Relaxed structures: SnGe4Se2Te3

In SnGe4Se2Te3, every Ge atom was replaced by Zn, Cd or Hg. Each began in the structure of SnGe4Se2Te3, and the atoms and the lattice relaxed within its symmetry.

SnGe4Se2Te3 (R3m), relaxed in PBEsol (VASP):
{"group": "R3m", "cell": {"a": 4.119, "c": 51.412}, "sites": [["Ge", "3a", 0, 0, 0.1993], ["Ge", "3a", 0, 0, 0.5923], ["Ge", "3a", 0, 0, 0.8063], ["Ge", "3a", 0, 0, 0.9936], ["Se", "3a", 0, 0, 0.5065], ["Se", "3a", 0, 0, 0.8999], ["Sn", "3a", 0, 0, 0.3996], ["Te", "3a", 0, 0, 0.109], ["Te", "3a", 0, 0, 0.2963], ["Te", "3a", 0, 0, 0.6971]]}

SnHg4Se2Te3 (R3m), unstable to distortion according to a learned potential, relaxed in PBEsol (VASP):
{"group": "R3m", "cell": {"a": 4.177, "c": 51.695}, "sites": [["Hg", "3a", 0, 0, 0.2009], ["Hg", "3a", 0, 0, 0.5943], ["Hg", "3a", 0, 0, 0.8076], ["Hg", "3a", 0, 0, 0.996], ["Se", "3a", 0, 0, 0.5022], ["Se", "3a", 0, 0, 0.8977], ["Sn", "3a", 0, 0, 0.4018], ["Te", "3a", 0, 0, 0.1037], ["Te", "3a", 0, 0, 0.2967], ["Te", "3a", 0, 0, 0.6991]]}

SnCd4Se2Te3 (R3m), held on the lattice of SnGe4Se2Te3, relaxed in PBEsol (VASP):
{"group": "R3m", "cell": {"a": 4.118, "c": 51.554}, "sites": [["Cd", "3a", 0, 0, 0.0043], ["Cd", "3a", 0, 0, 0.1925], ["Cd", "3a", 0, 0, 0.4056], ["Cd", "3a", 0, 0, 0.7989], ["Se", "3a", 0, 0, 0.1024], ["Se", "3a", 0, 0, 0.4972], ["Sn", "3a", 0, 0, 0.5985], ["Te", "3a", 0, 0, 0.3021], ["Te", "3a", 0, 0, 0.7037], ["Te", "3a", 0, 0, 0.8949]]}
